Relaxed structures: AlSb

Films of AlSb with (110) faces were cut to different thicknesses. Each has the bulk's composition, and bare surfaces. The in-plane lattice was held at the bulk's, and all atoms relaxed.

The (110) surface of AlSb (F-43m), 15.2 Å film, relaxed in PBEsol (VASP):
14
Lattice="6.1683 0 0 0 4.3617 0 0 0 26.0531" pbc="T T F"
Sb 1.426 0 6.216
Al 2.678 2.181 7.063
Al 0.137 0 8.567
Sb 4.754 2.181 8.694
Sb 1.616 0 10.819
Al 3.171 2.181 10.861
Al 0.098 0 13.027
Sb 4.721 2.181 13.027
Sb 1.616 0 15.234
Al 3.171 2.181 15.192
Sb 4.754 2.181 17.359
Al 0.137 0 17.486
Al 2.678 2.181 18.99
Sb 1.426 0 19.837

The (110) surface of AlSb (F-43m), 19.6 Å film, relaxed in PBEsol (VASP):
18
Lattice="6.1683 0 0 0 4.3617 0 0 0 30.4042" pbc="T T F"
Sb 1.409 0 6.208
Al 2.658 2.181 7.06
Al 0.117 0 8.558
Sb 4.734 2.181 8.694
Sb 1.598 0 10.807
Al 3.154 2.181 10.863
Al 0.073 0 13.007
Sb 4.699 2.181 13.034
Sb 1.605 0 15.202
Al 3.146 2.181 15.202
Al 0.073 0 17.397
Sb 4.699 2.181 17.37
Al 3.154 2.181 19.541
Sb 1.598 0 19.597
Sb 4.734 2.181 21.711
Al 0.117 0 21.847
Al 2.658 2.181 23.344
Sb 1.409 0 24.196
